Relaxed structures: Sr2Cu4GeAs3

One point defect at a time was put into Sr2Cu4GeAs3: As vacancy (5-fold site); Ge-on-As antisite (5-fold site); Sr vacancy. The perfect cell has 30 atoms. Its lattice was held, and the atoms relaxed.

Sr2Cu4GeAs3 (P-4m2), relaxed in r2SCAN:
{"group": "P-4m2", "cell": {"a": 4.247, "c": 10.248}, "sites": [["As", "1d", 0, 0, 0.5], ["As", "2g", 0, 0.5, 0.1309], ["Cu", "1a", 0, 0, 0], ["Cu", "1b", 0.5, 0.5, 0], ["Cu", "2g", 0, 0.5, 0.3703], ["Ge", "1c", 0.5, 0.5, 0.5], ["Sr", "2g", 0, 0.5, 0.7567]]}

Sr2Cu4GeAs3 (P-4m2), relaxed in PBEsol:
{"group": "P-4m2", "cell": {"a": 4.205, "c": 10.162}, "sites": [["As", "1d", 0, 0, 0.5], ["As", "2g", 0, 0.5, 0.1305], ["Cu", "1a", 0, 0, 0], ["Cu", "1b", 0.5, 0.5, 0], ["Cu", "2g", 0, 0.5, 0.369], ["Ge", "1c", 0.5, 0.5, 0.5], ["Sr", "2g", 0, 0.5, 0.7567]]}

A neutral As vacancy (5-fold site) in Sr2Cu4GeAs3 (P-4m2), 30-atom cell, relaxed in r2SCAN:
29
Lattice="4.2472 4.2472 0 -4.2472 8.4943 0 0 0 10.2481" pbc="T T T"
Cu 0.004 0.225 0.031
Cu 1.908 2.121 0.036
Cu -0.004 4.022 0.031
Cu -2.124 6.371 0.011
Cu 2.339 6.374 0.036
Cu 0 8.494 0.005
As -2.107 4.233 1.321
As 2.124 4.247 1.3
As -2.14 8.508 1.321
Sr 0 6.375 2.424
Sr 0 10.614 2.424
Sr 0 2.124 2.556
Cu 2.124 4.247 3.776
Cu -2.116 8.485 3.776
Cu 2.116 8.504 3.776
As 0 4.314 5.122
Ge -2.124 6.371 5.125
Ge 2.047 6.378 5.125
As 0 8.494 5.129
Ge -2.047 10.61 5.125
As 0 12.674 5.122
Cu 0 2.124 6.158
Cu -0.026 6.393 6.508
Cu 0.026 10.596 6.508
Sr 2.124 4.247 7.789
Sr -2.12 8.493 7.813
Sr 2.12 8.495 7.813
As 0.059 6.297 8.952
As -0.059 10.691 8.952

A neutral As vacancy (5-fold site) in Sr2Cu4GeAs3 (P-4m2), 30-atom cell, relaxed in PBEsol:
29
Lattice="4.2052 4.2052 0 -4.2052 8.4104 0 0 0 10.1618" pbc="T T T"
Cu 0.006 0.212 0.014
Cu 1.9 2.097 0.018
Cu -0.006 3.993 0.014
Cu -2.103 6.308 0.009
Cu 2.305 6.314 0.018
Cu 0 8.41 0.003
As -2.086 4.191 1.306
As 2.103 4.205 1.277
As -2.119 8.424 1.306
Sr -0.001 6.314 2.409
Sr 0.001 10.506 2.409
Sr 0 2.103 2.521
Cu -2.106 4.212 3.735
Cu 2.103 4.205 3.723
Cu -2.099 8.404 3.735
As 0.002 4.254 5.081
Ge -2.103 6.308 5.083
Ge 2.05 6.31 5.083
As 0 8.41 5.084
Ge -2.05 10.511 5.083
As -0.002 12.567 5.081
Cu 0 2.103 6.208
Cu -0.021 6.326 6.461
Cu 0.021 10.495 6.461
Sr 2.103 4.205 7.722
Sr -2.099 8.408 7.742
Sr 2.099 8.413 7.742
As 0.061 6.234 8.889
As -0.061 10.587 8.889

A neutral Ge-on-As antisite (5-fold site) in Sr2Cu4GeAs3 (P-4m2), 30-atom cell, relaxed in r2SCAN:
30
Lattice="4.2472 4.2472 0 -4.2472 8.4943 0 0 0 10.2481" pbc="T T T"
Cu -2.124 6.371 0.009
Cu 0 8.494 0.013
As -2.121 4.245 1.342
As 2.124 4.247 1.33
As -2.126 8.497 1.342
Sr 0 2.124 2.504
Sr 0.001 6.368 2.502
Sr -0.001 10.621 2.502
Cu -2.12 4.244 3.798
Cu 2.124 4.247 3.802
Cu -2.127 8.497 3.798
Ge 2.12 2.122 5.129
As -0.004 4.249 5.123
Ge -2.124 6.371 5.118
Ge 2.127 6.372 5.129
As -4.244 8.493 5.123
As 0 8.494 5.121
Cu -0.004 6.374 6.45
Cu 0.004 10.614 6.45
Cu 0 2.124 6.467
Sr 2.124 4.247 7.731
Sr -2.111 8.481 7.747
Sr 2.111 8.507 7.747
Ge 0 2.124 8.907
As 0.017 6.354 8.915
As -0.017 10.635 8.915
Cu 0.009 0.046 10.239
Cu 2.079 2.114 10.238
Cu -0.009 4.201 10.239
Cu 2.168 6.38 10.238

A neutral Ge-on-As antisite (5-fold site) in Sr2Cu4GeAs3 (P-4m2), 30-atom cell, relaxed in PBEsol:
30
Lattice="4.2052 4.2052 0 -4.2052 8.4104 0 0 0 10.1618" pbc="T T T"
Cu -2.103 6.308 0.007
Cu 0 8.41 0.01
As -2.101 4.204 1.327
As 2.103 4.205 1.314
As -2.104 8.412 1.327
Sr 0 2.103 2.477
Sr 0 6.306 2.484
Sr 0 10.515 2.484
Cu -2.1 4.202 3.753
Cu 2.103 4.205 3.753
Cu -2.106 8.414 3.753
Ge 2.099 2.102 5.085
As -0.002 4.206 5.08
Ge -2.103 6.308 5.075
Ge 2.106 6.308 5.085
As -4.203 8.409 5.08
As 0 8.41 5.079
Cu 0 2.103 6.421
Cu -0.004 6.311 6.409
Cu 0.004 10.51 6.409
Sr 2.103 4.205 7.67
Sr -2.093 8.4 7.682
Sr 2.093 8.421 7.682
Ge 0 2.103 8.84
As 0.013 6.295 8.841
As -0.013 10.526 8.841
Cu 0.008 0.027 10.157
Cu 2.077 2.094 10.155
Cu -0.008 4.178 10.157
Cu 2.129 6.317 10.155

A neutral Sr vacancy in Sr2Cu4GeAs3 (P-4m2), 30-atom cell, relaxed in r2SCAN:
29
Lattice="4.2472 4.2472 0 -4.2472 8.4943 0 0 0 10.2481" pbc="T T T"
Cu -2.124 6.371 0.018
Cu 0 8.494 0.013
Cu -0.01 0.106 0.058
Cu 2.027 2.135 0.056
Cu 0.01 4.141 0.058
Cu 2.22 6.36 0.056
As -2.111 4.235 1.342
As 2.124 4.247 1.338
As -2.136 8.507 1.342
Sr 0.026 6.342 2.485
Sr -0.026 10.646 2.485
Cu -2.106 4.243 3.78
Cu 2.124 4.247 3.756
Cu -2.141 8.498 3.78
Ge 2.076 2.131 5.06
As 0.01 4.236 5.1
As 4.238 4.258 5.1
Ge -2.124 6.371 5.123
Ge 2.171 6.363 5.06
As 0 8.494 5.127
Cu 0 2.124 6.446
Cu 0.019 6.354 6.444
Cu -0.019 10.635 6.444
Sr 2.124 4.247 7.754
Sr -2.125 4.252 7.759
Sr -2.122 8.489 7.759
As 0 2.124 8.88
As 0.019 6.355 8.933
As -0.019 10.634 8.933

A neutral Sr vacancy in Sr2Cu4GeAs3 (P-4m2), 30-atom cell, relaxed in PBEsol:
29
Lattice="4.2052 4.2052 0 -4.2052 8.4104 0 0 0 10.1618" pbc="T T T"
Cu -0.014 0.077 0.042
Cu 2.032 2.118 0.041
Cu 0.014 4.128 0.042
Cu -2.103 6.308 0.021
Cu 2.174 6.292 0.041
Cu 0 8.41 0.017
As -2.084 4.186 1.328
As 2.103 4.205 1.331
As -2.121 8.43 1.328
Sr 0.022 6.283 2.466
Sr -0.022 10.538 2.466
Cu -2.092 4.206 3.738
Cu 2.103 4.205 3.72
Cu -2.114 8.409 3.738
Ge 2.065 2.107 5.023
Ge 2.141 6.303 5.023
As 0.008 4.196 5.055
As 4.197 4.214 5.055
Ge -2.103 6.308 5.085
As 0 8.41 5.087
Cu 0 2.103 6.406
Cu 0.019 6.292 6.408
Cu -0.019 10.529 6.408
Sr -2.103 4.209 7.695
Sr 2.103 4.205 7.683
Sr -2.102 8.407 7.695
As 0 2.103 8.816
As 0.017 6.293 8.861
As -0.017 10.528 8.861
